Relaxed structures: CaRuN2

One point defect at a time was put into CaRuN2: N vacancy (4-fold site); Ca vacancy. The perfect cell has 28 atoms. Its lattice was held, and the atoms relaxed.

CaRuN2 (R3m), relaxed in PBE (VASP):
{"group": "R3m", "cell": {"a": 3.367, "c": 17.847}, "sites": [["Ca", "3a", 0, 0, 0], ["N", "3a", 0, 0, 0.1379], ["N", "3a", 0, 0, 0.6075], ["Ru", "3a", 0, 0, 0.5046]]}

A neutral N vacancy (4-fold site) in CaRuN2 (R3m), 28-atom cell, relaxed in PBE (VASP):
{"group": "R3", "cell": {"a": 8.907, "c": 17.847}, "sites": [["Ca", "3a", 0, 0, 0.4274], ["Ca", "9b", 0.0541, 0.8154, 0.0937], ["Ca", "9b", 0.1523, 0.4367, 0.4312], ["N", "3a", 0, 0, 0.2885], ["N", "9b", 0.048, 0.8064, 0.9551], ["N", "9b", 0.0496, 0.8099, 0.4869], ["N", "9b", 0.1435, 0.4199, 0.8197], ["N", "9b", 0.1455, 0.4274, 0.2917], ["Ru", "3a", 0, 0, 0.9354], ["Ru", "9b", 0.0498, 0.8103, 0.5909], ["Ru", "9b", 0.1421, 0.4271, 0.9234]]}

A neutral Ca vacancy in CaRuN2 (R3m), 28-atom cell, relaxed in PBE (VASP):
{"group": "R3", "cell": {"a": 8.907, "c": 17.847}, "sites": [["Ca", "9b", 0.0672, 0.8131, 0.6644], ["Ca", "9b", 0.1454, 0.413, 0.0042], ["N", "3a", 0, 0, 0.3902], ["N", "3a", 0, 0, 0.8559], ["N", "9b", 0.034, 0.8318, 0.0657], ["N", "9b", 0.0495, 0.8152, 0.5265], ["N", "9b", 0.125, 0.4081, 0.8654], ["N", "9b", 0.1529, 0.4209, 0.3886], ["Ru", "3a", 0, 0, 0.494], ["Ru", "9b", 0.0386, 0.8428, 0.1627], ["Ru", "9b", 0.156, 0.4295, 0.4926]]}
